Relaxed structures: SnPtS4

Sheets with different numbers of (100) layers were taken from layered SnPtS4, stacked as in the bulk. Indices refer to the conventional cell of the ordered crystal (P2/m). On the hexagonal axes of the simpler crystal in which Sn and Pt aren't told apart, (100) is of the type {0001}. Each sheet stands free in vacuum, and its atoms and in-plane lattice relaxed.

A sheet of SnPtS4 (P2/m), 4 layers, relaxed in PBE+D3(BJ) (VASP):
24
Lattice="6.2419 0 0 0 3.625 0 0 0 31.756" pbc="T T F"
S 5.098 1.813 6.526
S 2.252 0 6.639
Sn 0.038 0 7.926
Pt 3.163 1.813 7.941
S 4.073 0 9.221
S 1.205 1.813 9.341
S 5.134 1.813 11.827
S 2.271 0 11.952
Sn 0.066 0 13.233
Pt 3.187 1.813 13.234
S 4.102 0 14.516
S 1.237 1.813 14.64
S 5.162 1.813 17.116
S 2.297 0 17.24
Sn 0.091 0 18.523
Pt 3.212 1.813 18.522
S 4.127 0 19.804
S 1.265 1.813 19.929
S 5.194 1.813 22.415
S 2.326 0 22.535
Sn 0.119 0 23.83
Pt 3.235 1.813 23.815
S 4.147 0 25.117
S 1.301 1.813 25.23
